Crystal record: CoAl5Pd3 (Imm2)

This crystal was derived from CoNi8 (I4/mmm) by replacing Ni by Al, then replacing 37.5% of the Al by Pd in an ordered pattern.

How was it computed?
The geometry is from r2SCAN (our DFT code, 500 eV cutoff) under symmetry constraints. Values from the hybrid HSE06 (our DFT code) and the machine-learned potential MACE-MPA-0 follow a separate relaxation.

Computing times, on virtual CPUs of a shared AMD EPYC server
Method | k-points | One run
r2SCAN (our DFT code) | 9×9×9 | 2.5 min on 1 CPU
r2SCAN+rVV10 (our DFT code) | 9×9×9 | 87 s on 1 CPU
mTASK (VASP) | 9×9×9 | not given
HSE06 (our DFT code) | 9×9×9 | 92 s on 12 CPUs
HSE12 (our DFT code) | 9×9×9 | 83 s on 12 CPUs
MACE-MPA-0 | n/a | under 1 s on 1 CPU
PBEsol+DMFT (w2dynamics) | 12×12×12 | not given
One run is the wall time to compute the 9-atom cell from scratch, at fixed geometry with those k-points, plus any analysis of its bands, orbitals and charges, which differs between methods. DMFT's k-points and times are for primitive cells, which can have fewer atoms, and one run covers its bands and all the iterations of its loop.

The cell's proportions changed by 56% as it relaxed. The properties listed below are for a state with no moment on Co. HSE06 tends to make a metal's bands too wide and its moments too large, so a GGA is often nearer to measurement. The density of states is a broadened average over interpolated bands, and can be 20% or more from the value at the Fermi level itself.

What does the calculation predict?
Property | Method and value
Formation energy (eV/atom) | r2SCAN gives −0.595, HSE06 gives −0.664, MACE-MPA-0 gives −0.631
Volume per atom (Å³) | r2SCAN gives 14.00, HSE06 gives 14.02, MACE-MPA-0 gives 14.25
Bulk modulus (GPa) | MACE-MPA-0 gives 132
Density of states within 0.4 eV of E_F (states/eV per atom) | r2SCAN gives 0.43, HSE06 gives 0.29

It has no band gap in r2SCAN, and the states at the Fermi level are mainly Al p and Co d. It has none in HSE06 or HSE12 either. The force field EAM has no result, as it relaxes the crystal to another structure. Dynamical mean-field theory (PBEsol+DMFT in w2dynamics; U = 7.3 eV and J = 0.88 eV on Co d) describes the paramagnet at 600 K. Such results depend on U and J. The paramagnet is a Fermi liquid. It has a mass enhancement of 1.3 and no large unscreened d moment.

What is known of its stability?
At 0 K, MACE-MPA-0 finds no imaginary vibration in a supercell of 72 atoms.

Where are the atoms?
The crystal is orthorhombic (Imm2). Its primitive cell in fractional coordinates:
a, b, c = 6.716, 6.716, 6.716 Å; α, β, γ = 83.46°, 102.28°, 154.33°
Co 0.0012 0 0.0012
Al 0.3515 0.3603 0.7118
Al 0.3515 0.6397 0.9912
Al 0.9961 0.3365 0.3326
Al 0.9961 0.6635 0.6595
Al 0.2868 0 0.2868
Pd 0.6832 0.6953 0.3785
Pd 0.6832 0.3047 0.9879
Pd 0.6503 0 0.6503